Relaxed structures: RbH

In RbH, every Rb atom was replaced by Li, Na, K or Cs. Each began in the structure of RbH, and the atoms and the lattice relaxed within its symmetry.

RbH (Fm-3m), relaxed in PBEsol+D3(BJ) (GPAW):
{"group": "Fm-3m", "cell": {"a": 5.788}, "sites": [["H", "4a", 0, 0, 0], ["Rb", "4b", 0, 0, 0.5]]}

RbH (Fm-3m), relaxed in r2SCAN+rVV10 (VASP):
{"group": "Fm-3m", "cell": {"a": 5.953}, "sites": [["H", "4a", 0, 0, 0], ["Rb", "4b", 0, 0, 0.5]]}

RbH (Fm-3m), relaxed in WC (SIESTA):
{"group": "Fm-3m", "cell": {"a": 5.946}, "sites": [["H", "4a", 0, 0, 0], ["Rb", "4b", 0, 0, 0.5]]}

LiH (Fm-3m), relaxed in PBEsol+D3(BJ) (GPAW):
{"group": "Fm-3m", "cell": {"a": 3.912}, "sites": [["H", "4a", 0, 0, 0], ["Li", "4b", 0, 0, 0.5]]}

LiH (Fm-3m), relaxed in WC (SIESTA):
{"group": "Fm-3m", "cell": {"a": 4.004}, "sites": [["H", "4a", 0, 0, 0], ["Li", "4b", 0, 0, 0.5]]}

NaH (Fm-3m), relaxed in PBEsol+D3(BJ) (GPAW):
{"group": "Fm-3m", "cell": {"a": 4.677}, "sites": [["H", "4a", 0, 0, 0], ["Na", "4b", 0, 0, 0.5]]}

NaH (Fm-3m), relaxed in WC (SIESTA):
{"group": "Fm-3m", "cell": {"a": 4.811}, "sites": [["H", "4a", 0, 0, 0], ["Na", "4b", 0, 0, 0.5]]}

KH (Fm-3m), relaxed in PBEsol+D3(BJ) (GPAW):
{"group": "Fm-3m", "cell": {"a": 5.464}, "sites": [["H", "4a", 0, 0, 0], ["K", "4b", 0, 0, 0.5]]}

KH (Fm-3m), relaxed in WC (SIESTA):
{"group": "Fm-3m", "cell": {"a": 5.62}, "sites": [["H", "4a", 0, 0, 0], ["K", "4b", 0, 0, 0.5]]}

CsH (Fm-3m), relaxed in PBEsol+D3(BJ) (GPAW):
{"group": "Fm-3m", "cell": {"a": 6.11}, "sites": [["Cs", "4b", 0, 0, 0.5], ["H", "4a", 0, 0, 0]]}

CsH (Fm-3m), relaxed in r2SCAN+rVV10 (VASP):
{"group": "Fm-3m", "cell": {"a": 6.303}, "sites": [["Cs", "4b", 0, 0, 0.5], ["H", "4a", 0, 0, 0]]}

CsH (Fm-3m), relaxed in WC (SIESTA):
{"group": "Fm-3m", "cell": {"a": 6.268}, "sites": [["Cs", "4b", 0, 0, 0.5], ["H", "4a", 0, 0, 0]]}

CsH (Fm-3m), held on the lattice of RbH, relaxed in PBEsol (ABINIT):
{"group": "Fm-3m", "cell": {"a": 5.927}, "sites": [["Cs", "4b", 0, 0, 0.5], ["H", "4a", 0, 0, 0]]}

CsH (Fm-3m), held on the lattice of RbH, relaxed in PBEsol+D3(BJ) (GPAW):
{"group": "Fm-3m", "cell": {"a": 5.788}, "sites": [["Cs", "4b", 0, 0, 0.5], ["H", "4a", 0, 0, 0]]}

CsH (Fm-3m), held on the lattice of RbH, relaxed in WC (SIESTA):
{"group": "Fm-3m", "cell": {"a": 5.946}, "sites": [["Cs", "4b", 0, 0, 0.5], ["H", "4a", 0, 0, 0]]}
